Relaxed structures: MgSiN2

One point defect at a time was put into MgSiN2: Si vacancy; Mg vacancy; Si-on-Mg antisite. The perfect cell has 36 atoms. Its lattice was held, and the atoms relaxed.

A neutral Si vacancy in MgSiN2 (P3m1), 36-atom cell, spin-polarized, relaxed in PBEsol (VASP) (doubtful: the result may have an error that comes from the set-up or the analysis):
{"group": "R3m", "cell": {"a": 9.257, "c": 15.814}, "sites": [["Mg", "9b", 0.1083, 0.5541, 0.6678], ["Mg", "9b", 0.1095, 0.5548, 0.9997], ["Mg", "9b", 0.1107, 0.2214, 0.6661], ["N", "3a", 0, 0, 0.0638], ["N", "3a", 0, 0, 0.3869], ["N", "3a", 0, 0, 0.72], ["N", "9b", 0.0685, 0.5342, 0.8727], ["N", "9b", 0.1093, 0.5547, 0.1974], ["N", "9b", 0.1109, 0.2219, 0.8664], ["N", "18c", 0.003, 0.3346, 0.7213], ["Si", "3a", 0, 0, 0.4927], ["Si", "3a", 0, 0, 0.8254], ["Si", "18c", 0.0074, 0.334, 0.1609]]}

A neutral Mg vacancy in MgSiN2 (P3m1), 36-atom cell, spin-polarized, relaxed in PBEsol (VASP):
{"group": "R3m", "cell": {"a": 9.257, "c": 15.814}, "sites": [["Mg", "3a", 0, 0, 0.1183], ["Mg", "3a", 0, 0, 0.448], ["Mg", "18c", 0.0018, 0.3259, 0.7807], ["N", "3a", 0, 0, 0.3116], ["N", "3a", 0, 0, 0.6363], ["N", "3a", 0, 0, 0.9833], ["N", "9b", 0.2049, 0.1025, 0.8346], ["N", "9b", 0.2198, 0.4395, 0.1622], ["N", "9b", 0.2217, 0.4434, 0.8328], ["N", "18c", 0.0008, 0.3349, 0.3112], ["Si", "9b", 0.2178, 0.1089, 0.6007], ["Si", "9b", 0.218, 0.109, 0.9397], ["Si", "9b", 0.2218, 0.4437, 0.9364]]}

A neutral Si-on-Mg antisite in MgSiN2 (P3m1), 36-atom cell, relaxed in PBEsol (VASP):
{"group": "R3m", "cell": {"a": 9.257, "c": 15.814}, "sites": [["Mg", "3a", 0, 0, 0.1142], ["Mg", "3a", 0, 0, 0.4469], ["Mg", "18c", 0.0024, 0.3336, 0.1133], ["N", "3a", 0, 0, 0.3104], ["N", "3a", 0, 0, 0.6623], ["N", "3a", 0, 0, 0.9758], ["N", "9b", 0.2019, 0.1009, 0.8269], ["N", "9b", 0.2187, 0.1093, 0.502], ["N", "9b", 0.2213, 0.4425, 0.8305], ["N", "18c", 0.0004, 0.3303, 0.9763], ["Si", "3a", 0, 0, 0.7886], ["Si", "9b", 0.2202, 0.1101, 0.9368], ["Si", "9b", 0.2209, 0.4417, 0.2735], ["Si", "9b", 0.222, 0.111, 0.2684]]}
